Computed properties of Y4AsN2Se (P2/m)

Y4AsN2Se was built from Y4AsP2Se (P2/m) by replacing P by N.

How was it computed?
Structure relaxed by r2SCAN in a DFT program. Relaxed separately: PBEsol and the machine-learned potential PET-MAD-S 1.6.

Computing times, on virtual CPUs of a shared AMD EPYC server
Method | k-points | One run
r2SCAN | 6×10×6 | 2.3 min on 1 CPU
PBEsol | 6×10×6 | 54 s on 1 CPU
r2SCAN+SOC | 6×10×6 | 1.9 min on 2 CPUs
HSE06 | 5×8×5 | 56 s on 4 CPUs
PET-MAD-S 1.6 | n/a | under 1 s on 1 CPU
One run is the wall time to compute the 8-atom cell from scratch, at fixed geometry with those k-points, plus any analysis of its bands, orbitals and charges, which differs between methods.

The density of states is a broadened average over interpolated bands, and can be 20% or more from the value at the Fermi level itself.

Where are the atoms?
The crystal is monoclinic (P2/m). Its primitive cell in JSON:
{"lattice_angstrom": [[6.4434, 0.0, -0.0015], [0.0, 3.7145, 0.0], [-2.1382, 0.0, 6.3536]], "species": ["N", "N", "As", "Se", "Y", "Y", "Y", "Y"], "fractional": [[0.0, 0.5, 0.5], [0.5, 0.0, 0.5], [0.0, 0.0, 0.0], [0.5, 0.5, 0.0], [0.2317, 0.0, 0.7063], [0.7683, 0.0, 0.2937], [0.2603, 0.5, 0.2899], [0.7397, 0.5, 0.7101]]}

What does the calculation predict?
Formation energy (eV/atom): r2SCAN gives −1.838, PBEsol gives −1.690, PET-MAD-S 1.6 gives −1.874
Volume per atom (Å³): r2SCAN gives 19.01, PBEsol gives 18.42, PET-MAD-S 1.6 gives 18.93
Bulk modulus (GPa): r2SCAN gives 116, PBEsol gives 118, PET-MAD-S 1.6 gives 106
Density of states at E_F (states/eV per atom): r2SCAN gives 0.24, PBEsol gives 0.25
Shear modulus (GPa): r2SCAN gives 74, PBEsol gives 74, PET-MAD-S 1.6 gives 78
Debye temperature from elasticity (K): r2SCAN gives 440, PBEsol gives 437, PET-MAD-S 1.6 gives 448

It has no band gap in r2SCAN, and the states at the Fermi level are mainly Y d. It has none in HSE06 either.

What is known of its stability?
At 0 K, PBEsol finds no imaginary vibration at the zone centre.